Relaxed structures: PdAuAg6

Biaxial strain was applied to PdAuAg6 in the (001) plane. Positive strain is tensile. The atoms and the rest of the lattice relaxed, so that the only stress is the imposed one.

PdAuAg6 (P4/mmm), relaxed in LAK (VASP):
{"group": "P4/mmm", "cell": {"a": 4.233, "c": 8.428}, "sites": [["Ag", "1c", 0.5, 0.5, 0], ["Ag", "1d", 0.5, 0.5, 0.5], ["Ag", "4i", 0, 0.5, 0.2542], ["Au", "1a", 0, 0, 0], ["Pd", "1b", 0, 0, 0.5]]}

PdAuAg6 (P4/mmm), relaxed in vdW-DF-cx (SIESTA):
{"group": "P4/mmm", "cell": {"a": 4.065, "c": 8.107}, "sites": [["Ag", "1c", 0.5, 0.5, 0], ["Ag", "1d", 0.5, 0.5, 0.5], ["Ag", "4i", 0, 0.5, 0.255], ["Au", "1a", 0, 0, 0], ["Pd", "1b", 0, 0, 0.5]]}

PdAuAg6 (P4/mmm), -0.8% biaxial strain in the (001) plane, relaxed in r2SCAN (VASP):
{"group": "P4/mmm", "cell": {"a": 4.049, "c": 8.252}, "sites": [["Ag", "1c", 0.5, 0.5, 0], ["Ag", "1d", 0.5, 0.5, 0.5], ["Ag", "4i", 0, 0.5, 0.2539], ["Au", "1a", 0, 0, 0], ["Pd", "1b", 0, 0, 0.5]]}

PdAuAg6 (P4/mmm), -0.8% biaxial strain in the (001) plane, relaxed in PBEsol (GPAW):
{"group": "P4/mmm", "cell": {"a": 4.003, "c": 8.152}, "sites": [["Ag", "1c", 0.5, 0.5, 0], ["Ag", "1d", 0.5, 0.5, 0.5], ["Ag", "4i", 0, 0.5, 0.254], ["Au", "1a", 0, 0, 0], ["Pd", "1b", 0, 0, 0.5]]}

PdAuAg6 (P4/mmm), -0.8% biaxial strain in the (001) plane, relaxed in LAK (VASP):
{"group": "P4/mmm", "cell": {"a": 4.196, "c": 8.528}, "sites": [["Ag", "1c", 0.5, 0.5, 0], ["Ag", "1d", 0.5, 0.5, 0.5], ["Ag", "4i", 0, 0.5, 0.2536], ["Au", "1a", 0, 0, 0], ["Pd", "1b", 0, 0, 0.5]]}

PdAuAg6 (P4/mmm), -0.8% biaxial strain in the (001) plane, relaxed in vdW-DF-cx (SIESTA):
{"group": "P4/mmm", "cell": {"a": 4.031, "c": 8.213}, "sites": [["Ag", "1c", 0.5, 0.5, 0], ["Ag", "1d", 0.5, 0.5, 0.5], ["Ag", "4i", 0, 0.5, 0.255], ["Au", "1a", 0, 0, 0], ["Pd", "1b", 0, 0, 0.5]]}

PdAuAg6 (P4/mmm), -1.6% biaxial strain in the (001) plane, relaxed in r2SCAN (VASP):
{"group": "P4/mmm", "cell": {"a": 4.016, "c": 8.341}, "sites": [["Ag", "1c", 0.5, 0.5, 0], ["Ag", "1d", 0.5, 0.5, 0.5], ["Ag", "4i", 0, 0.5, 0.2539], ["Au", "1a", 0, 0, 0], ["Pd", "1b", 0, 0, 0.5]]}

PdAuAg6 (P4/mmm), -1.6% biaxial strain in the (001) plane, relaxed in PBEsol (GPAW):
{"group": "P4/mmm", "cell": {"a": 3.971, "c": 8.248}, "sites": [["Ag", "1c", 0.5, 0.5, 0], ["Ag", "1d", 0.5, 0.5, 0.5], ["Ag", "4i", 0, 0.5, 0.2541], ["Au", "1a", 0, 0, 0], ["Pd", "1b", 0, 0, 0.5]]}

PdAuAg6 (P4/mmm), -1.6% biaxial strain in the (001) plane, relaxed in LAK (VASP):
{"group": "P4/mmm", "cell": {"a": 4.162, "c": 8.608}, "sites": [["Ag", "1c", 0.5, 0.5, 0], ["Ag", "1d", 0.5, 0.5, 0.5], ["Ag", "4i", 0, 0.5, 0.2531], ["Au", "1a", 0, 0, 0], ["Pd", "1b", 0, 0, 0.5]]}

PdAuAg6 (P4/mmm), -1.6% biaxial strain in the (001) plane, relaxed in vdW-DF-cx (SIESTA):
{"group": "P4/mmm", "cell": {"a": 3.998, "c": 8.308}, "sites": [["Ag", "1c", 0.5, 0.5, 0], ["Ag", "1d", 0.5, 0.5, 0.5], ["Ag", "4i", 0, 0.5, 0.2549], ["Au", "1a", 0, 0, 0], ["Pd", "1b", 0, 0, 0.5]]}

PdAuAg6 (P4/mmm), -2.4% biaxial strain in the (001) plane, relaxed in r2SCAN (VASP):
{"group": "P4/mmm", "cell": {"a": 3.984, "c": 8.433}, "sites": [["Ag", "1c", 0.5, 0.5, 0], ["Ag", "1d", 0.5, 0.5, 0.5], ["Ag", "4i", 0, 0.5, 0.254], ["Au", "1a", 0, 0, 0], ["Pd", "1b", 0, 0, 0.5]]}

PdAuAg6 (P4/mmm), -2.4% biaxial strain in the (001) plane, relaxed in PBEsol (GPAW):
{"group": "P4/mmm", "cell": {"a": 3.939, "c": 8.337}, "sites": [["Ag", "1c", 0.5, 0.5, 0], ["Ag", "1d", 0.5, 0.5, 0.5], ["Ag", "4i", 0, 0.5, 0.2542], ["Au", "1a", 0, 0, 0], ["Pd", "1b", 0, 0, 0.5]]}

PdAuAg6 (P4/mmm), -2.4% biaxial strain in the (001) plane, relaxed in LAK (VASP):
{"group": "P4/mmm", "cell": {"a": 4.128, "c": 8.693}, "sites": [["Ag", "1c", 0.5, 0.5, 0], ["Ag", "1d", 0.5, 0.5, 0.5], ["Ag", "4i", 0, 0.5, 0.2527], ["Au", "1a", 0, 0, 0], ["Pd", "1b", 0, 0, 0.5]]}

PdAuAg6 (P4/mmm), -2.4% biaxial strain in the (001) plane, relaxed in vdW-DF-cx (SIESTA):
{"group": "P4/mmm", "cell": {"a": 3.966, "c": 8.403}, "sites": [["Ag", "1c", 0.5, 0.5, 0], ["Ag", "1d", 0.5, 0.5, 0.5], ["Ag", "4i", 0, 0.5, 0.2549], ["Au", "1a", 0, 0, 0], ["Pd", "1b", 0, 0, 0.5]]}

PdAuAg6 (P4/mmm), -2.4% biaxial strain in the (001) plane, other dimensions held, relaxed in r2SCAN (VASP):
{"group": "P4/mmm", "cell": {"a": 3.984, "c": 8.153}, "sites": [["Ag", "1c", 0.5, 0.5, 0], ["Ag", "1d", 0.5, 0.5, 0.5], ["Ag", "4i", 0, 0.5, 0.2537], ["Au", "1a", 0, 0, 0], ["Pd", "1b", 0, 0, 0.5]]}

PdAuAg6 (P4/mmm), -2.4% biaxial strain in the (001) plane, other dimensions held, relaxed in PBEsol (GPAW):
{"group": "P4/mmm", "cell": {"a": 3.939, "c": 8.056}, "sites": [["Ag", "1c", 0.5, 0.5, 0], ["Ag", "1d", 0.5, 0.5, 0.5], ["Ag", "4i", 0, 0.5, 0.254], ["Au", "1a", 0, 0, 0], ["Pd", "1b", 0, 0, 0.5]]}

PdAuAg6 (P4/mmm), -2.4% biaxial strain in the (001) plane, other dimensions held, relaxed in LAK (VASP):
{"group": "P4/mmm", "cell": {"a": 4.128, "c": 8.442}, "sites": [["Ag", "1c", 0.5, 0.5, 0], ["Ag", "1d", 0.5, 0.5, 0.5], ["Ag", "4i", 0, 0.5, 0.2537], ["Au", "1a", 0, 0, 0], ["Pd", "1b", 0, 0, 0.5]]}

PdAuAg6 (P4/mmm), -2.4% biaxial strain in the (001) plane, other dimensions held, relaxed in vdW-DF-cx (SIESTA):
{"group": "P4/mmm", "cell": {"a": 3.966, "c": 8.114}, "sites": [["Ag", "1c", 0.5, 0.5, 0], ["Ag", "1d", 0.5, 0.5, 0.5], ["Ag", "4i", 0, 0.5, 0.2548], ["Au", "1a", 0, 0, 0], ["Pd", "1b", 0, 0, 0.5]]}
